Cu2ZnZrSe4 (I-42m)

Cu2ZnZrSe4 was modelled from Cu2HgSnSe4 (I-42m) by replacing Hg by Zn, then replacing Sn by Zr.

Structure relaxed by r2SCAN in the program VASP. Also run on that structure: PBE (VASP). Relaxed separately: PBEsol (GPAW) and the machine-learned potential PET-MAD-S 1.6.

Computing times, on virtual CPUs of a shared server
Method | k-points | One run
r2SCAN (VASP) | 6×6×6 | not given
r2SCAN (GPAW) | 6×6×6 | 5.9 min on 8 CPUs
PBEsol (GPAW) | 6×6×6 | 3.1 min on 2 CPUs
PBE (VASP) | 6×6×6 | not given
SCAN (GPAW) | 6×6×6 | 8.3 min on 2 CPUs
PET-MAD-S 1.6 | n/a | under 1 s on 1 CPU
One run is the wall time to compute the 8-atom cell from scratch, at fixed geometry with those k-points, plus any analysis of its bands, orbitals and charges, which differs between methods.

The crystal is tetragonal (I-42m). Its primitive cell in extended XYZ format, in Å:
8
Lattice="-2.871 2.871 5.6072 2.871 -2.871 5.6072 2.871 2.871 -5.6072" pbc="T T T"
Cu 0 2.871 2.804
Cu 2.871 0 2.804
Se 1.393 1.393 1.478
Se 1.478 1.478 7.085
Se -1.478 1.478 4.129
Se 1.478 -1.478 4.129
Zr 0 0 5.607
Zn 0 0 0

Zr has 4 Se at 2.56 Å; Zn has 4 Se at 2.46 Å; Cu has 4 Se at 2.43 Å.

Property | r2SCAN | PBEsol | PET-MAD-S 1.6 | PBE
Band gap (eV) | 1.00 | 0.77 | n/a | 0.79
Formation energy (eV/atom) | −0.771 | −0.591 | −0.764 | n/a
Volume per atom (Å³) | 23.11 | 22.55 | 23.02 | n/a
Bulk modulus (GPa) | n/a | n/a | 66 | n/a
Harmonic-mean electron mass (m_e) | 0.630 | 0.596 | n/a | 0.617
Highest TO phonon at Γ (cm⁻¹) | n/a | n/a | 259 | n/a

In r2SCAN the gap is direct; the valence edge is mainly Cu d and Se p; the conduction edge is mainly Zr d.

At 0 K, local-orbital PBE in the program CP2K finds no imaginary vibration at the zone centre.